Relaxed structures from a DFT study of vanadium (V, which isn't a vacancy) on Cd's site in CdTe (F-43m)

They can include metastable forms and reference structures, such as a clean host or a free molecule. Learned potentials proposed many of the starting structures, and made any amorphous part.

A periodic cell (Cd26Te27V, charge -2, net moment 3 μB), relaxed in DD-RSH-CAM:
54
Lattice="9.7754 0 -9.7754 0 9.7754 -9.7754 9.7754 9.7754 0" pbc="T T T"
Cd 13.022 13.027 -19.49
Cd 16.326 16.32 -19.527
Te 17.993 17.935 -17.989
Te 11.406 11.371 -17.925
Te 14.671 14.683 -17.918
Cd 16.359 19.521 -16.351
Cd 13.029 9.801 -16.291
Cd 9.835 13.026 -16.302
Cd 16.287 13.052 -16.285
Cd 13.052 16.32 -16.277
Cd 19.531 16.321 -16.32
Te 11.416 8.125 -14.664
Te 8.156 11.4 -14.675
Te 14.665 11.407 -14.662
Te 11.411 14.684 -14.655
Te 17.916 14.686 -14.669
Te 14.665 17.973 -14.662
Cd 6.503 6.544 -13.045
Cd 13.026 6.502 -13.022
Cd 9.787 9.772 -13.043
Cd 16.297 9.791 -13.032
Cd 6.512 13.014 -13.035
Cd 19.5 13.03 -13.026
Cd 13.044 13.051 -13.037
Cd 9.802 16.322 -12.998
Cd 12.973 19.523 -12.972
Te 11.405 4.853 -11.404
Te 8.151 8.143 -11.397
Te 14.667 8.123 -11.415
Te 4.871 11.4 -11.394
Te 11.408 11.403 -11.408
Te 17.924 11.377 -11.418
Te 8.135 14.648 -11.416
Te 14.656 14.685 -11.402
Te 11.331 17.953 -11.33
V 9.758 0.098 -9.766
Cd 9.777 6.494 -9.775
Cd 6.505 9.774 -9.764
Cd 13.045 9.77 -9.786
Cd 9.775 13.046 -9.775
Cd 16.309 13.022 -9.83
Cd 12.997 16.327 -9.794
Te 11.399 8.141 -8.152
Te 14.678 11.395 -8.157
Te 8.146 4.853 -8.145
Te 4.882 8.128 -8.134
Te 8.142 11.403 -8.143
Te 11.415 14.647 -8.134
Cd 6.524 6.502 -6.526
Cd 9.764 9.77 -6.507
Cd 13.041 13.012 -6.512
Te 4.886 4.869 -4.887
Te 8.136 8.122 -4.886
Te 11.394 11.397 -4.877

A periodic cell (Cd26Te27V, net moment 3 μB), relaxed in HSE06:
54
Lattice="9.7754 0 -9.7754 0 9.7754 -9.7754 9.7754 9.7754 0" pbc="T T T"
Te 17.956 17.965 -18.002
Te 11.422 11.402 -17.891
Te 14.665 14.653 -17.923
Cd 16.297 13.041 -16.287
Cd 19.518 16.325 -16.309
Te 11.388 8.137 -14.666
Te 8.134 11.395 -14.659
Te 14.672 11.394 -14.657
Te 11.411 14.649 -14.668
Te 17.934 14.647 -14.656
Te 14.671 17.916 -14.666
Cd 6.522 6.514 -13.033
Cd 13.026 6.525 -13.033
Cd 9.774 9.786 -13.029
Cd 13.042 13.037 -13.029
Cd 19.538 13 -13.007
Te 11.395 4.869 -11.409
Te 8.145 8.136 -11.406
Te 14.65 8.139 -11.405
Te 17.97 11.293 -11.36
Te 4.881 11.39 -11.409
Te 11.401 11.403 -11.401
Te 14.678 14.643 -11.396
Te 8.143 14.665 -11.404
Te 11.333 17.941 -11.393
Cd 9.778 6.52 -9.774
Cd 16.285 6.533 -9.767
Cd 6.522 9.785 -9.776
Cd 13.035 9.788 -9.77
Cd 16.322 12.997 -9.787
Cd 9.78 13.052 -9.772
Cd 13.023 16.316 -9.808
V 0.074 9.793 -9.736
Te 8.139 4.873 -8.157
Te 4.88 8.139 -8.164
Te 8.15 11.402 -8.15
Te 11.405 8.138 -8.148
Te 14.658 11.406 -8.141
Te 11.4 14.682 -8.15
Cd 6.528 0.004 -6.533
Cd 3.25 3.291 -6.523
Cd 9.758 3.268 -6.506
Cd 6.512 6.527 -6.525
Cd 13.038 6.523 -6.519
Cd 3.273 9.767 -6.498
Cd 9.782 9.787 -6.518
Te 4.886 4.889 -4.888
Te 8.144 8.138 -4.904
Te 11.411 11.403 -4.891
Cd 9.775 6.515 -3.281
Cd 6.52 9.775 -3.256
Cd 13.024 9.774 -3.255
Cd 6.517 3.28 -3.248
Cd 3.26 3.262 -0.005

A periodic cell (Cd26Te27V, net moment 3 μB), relaxed in DD-RSH-CAM:
54
Lattice="9.7754 0 -9.7754 0 9.7754 -9.7754 9.7754 9.7754 0" pbc="T T T"
Cd 13.004 13.005 -19.538
Te 11.315 11.346 -17.978
Te 14.653 14.641 -17.932
Te 17.892 17.991 -17.892
Cd 9.748 6.546 -16.292
Cd 13.009 9.798 -16.315
Cd 16.291 13.037 -16.287
Te 11.401 8.147 -14.664
Te 14.663 11.389 -14.666
Te 11.402 14.64 -14.677
Te 17.934 14.641 -14.654
Te 14.666 17.893 -14.666
Te 8.142 11.417 -14.645
Cd 6.53 6.507 -13.027
Cd 13.032 6.524 -13.03
Cd 9.775 9.782 -13.03
Cd 16.316 9.8 -13.009
Cd 13.039 13.033 -13.039
Cd 19.543 13.006 -13.003
Te 11.473 17.908 -11.473
Te 11.405 4.876 -11.404
Te 8.149 8.138 -11.403
Te 14.664 8.149 -11.403
Te 4.901 11.415 -11.403
Te 11.403 11.406 -11.403
Te 14.676 14.639 -11.404
Te 8.156 14.696 -11.389
Te 17.977 11.348 -11.317
Cd 6.534 3.244 -9.774
Cd 3.283 6.52 -9.787
Cd 9.777 6.513 -9.774
Cd 6.523 9.779 -9.776
Cd 13.033 9.782 -9.773
Cd 9.777 13.046 -9.775
V 9.81 19.406 -9.812
Cd 16.292 6.545 -9.746
Te 11.39 14.696 -8.157
Te 8.144 4.881 -8.146
Te 4.888 8.149 -8.146
Te 11.404 8.139 -8.149
Te 8.149 11.405 -8.148
Te 14.645 11.417 -8.145
Cd 6.477 0.045 -6.476
Cd 9.774 3.244 -6.532
Cd 3.245 3.296 -6.529
Cd 6.521 6.524 -6.518
Cd 13.028 6.507 -6.526
Cd 9.779 9.78 -6.52
Te 4.887 4.891 -4.888
Te 8.146 8.149 -4.889
Te 11.405 11.414 -4.901
Cd 3.307 0.041 -3.302
Cd 9.789 6.52 -3.279
Cd 6.53 3.296 -3.242

A periodic cell (Cd26Te27V, net moment 3 μB), relaxed in r2SCAN+rVV10:
54
Lattice="9.7754 0 -9.7754 0 9.7754 -9.7754 9.7754 9.7754 0" pbc="T T T"
V 9.853 9.832 -19.496
Te 17.969 17.977 -18.025
Te 11.427 11.391 -17.893
Te 14.661 14.649 -17.92
Cd 16.297 13.043 -16.287
Cd 19.514 16.33 -16.313
Te 11.388 8.135 -14.666
Te 8.138 11.391 -14.663
Te 14.67 11.398 -14.661
Te 11.412 14.646 -14.672
Te 17.933 14.644 -14.656
Te 14.669 17.916 -14.663
Cd 6.523 6.514 -13.032
Cd 13.026 6.524 -13.032
Cd 9.775 9.787 -13.029
Cd 16.292 9.78 -13.037
Cd 13.041 13.04 -13.033
Cd 19.537 12.997 -13.004
Te 11.393 4.866 -11.406
Te 8.145 8.135 -11.407
Te 14.65 8.138 -11.408
Te 17.973 11.282 -11.355
Te 4.885 11.386 -11.408
Te 11.403 11.403 -11.405
Te 14.673 14.643 -11.396
Te 8.143 14.664 -11.406
Te 11.306 17.961 -11.369
Cd 9.778 6.521 -9.774
Cd 16.282 6.53 -9.764
Cd 6.524 9.785 -9.773
Cd 13.034 9.787 -9.773
Cd 16.324 12.996 -9.791
Cd 9.779 13.051 -9.774
Cd 13.017 16.325 -9.811
Te 8.143 4.868 -8.16
Te 4.883 8.135 -8.163
Te 11.399 14.681 -8.151
Te 11.405 8.136 -8.147
Te 8.149 11.402 -8.149
Te 14.659 11.402 -8.144
Cd 3.248 3.29 -6.524
Cd 9.763 3.265 -6.51
Cd 6.517 6.525 -6.525
Cd 13.037 6.523 -6.518
Cd 3.278 9.764 -6.494
Cd 9.779 9.785 -6.519
Cd 16.31 9.775 -6.539
Te 4.887 4.887 -4.889
Te 8.144 8.135 -4.902
Te 11.407 11.399 -4.891
Cd 9.783 6.518 -3.278
Cd 6.521 3.28 -3.248
Cd 13.014 9.77 -3.244
Cd 3.262 3.262 -0.006
